Crystal record: TiTaRu2 (P2/m)

TiTaRu2 was built from TiTaAl2 (P2/m; itself made from Ti by substitution) by replacing Al by Ru.

Method
The geometry is from PBE (VASP, 450 eV cutoff) under symmetry constraints. Values from the machine-learned potential PET-OMat-S, r2SCAN+rVV10 (our DFT code) and LDA (our DFT code) follow a separate relaxation.

Computing times, on virtual CPUs of a shared Intel Xeon (Granite Rapids) server
Method | k-points | One run
PBE (VASP) | 9×14×9 | not given
LDA (our DFT code) | 9×14×9 | 60 s on 1 CPU
r2SCAN+rVV10 (our DFT code) | 9×14×9 | 98 s on 1 CPU
PET-OMat-S | n/a | under 1 s on 1 CPU
One run is the wall time to compute the 4-atom cell from scratch, at fixed geometry with those k-points, plus any analysis of its bands, orbitals and charges, which differs between methods.

The density of states is a broadened average over interpolated bands, and can be 20% or more from the value at the Fermi level itself. The Fermi velocity is from interpolated bands, which at times puts it 10 to 20% too low.

Properties
Property | PBE | PET-OMat-S | r2SCAN+rVV10 | LDA
Formation energy (eV/atom) | −0.170 | −0.161 | −0.198 | −0.151
Volume per atom (Å³) | 15.82 | 15.87 | 15.45 | 14.93
Bulk modulus (GPa) | n/a | 205 | n/a | n/a
Density of states at E_F (states/eV per atom) | 0.88 | n/a | 0.75 | 0.88
Mean Fermi velocity (10⁵ m/s) | 4.7 | n/a | 5.2 | 4.9

It has no band gap in PBE, and the states at the Fermi level are mainly Ru d and Ti d.

Stability
At 0 K, PET-OMat-S finds no imaginary vibration in a supercell of 64 atoms.

Structure
The crystal is monoclinic (P2/m). Its primitive cell in POSCAR format:
TiTaRu2
1.0
-1.773 0 4.1149
0 -2.9745 0
5.1848 0 -0.0349
Ru Ti Ta
2 1 1
Direct
0.5 0 0.5
0.5 0.5 0
0 0 0
0 0.5 0.5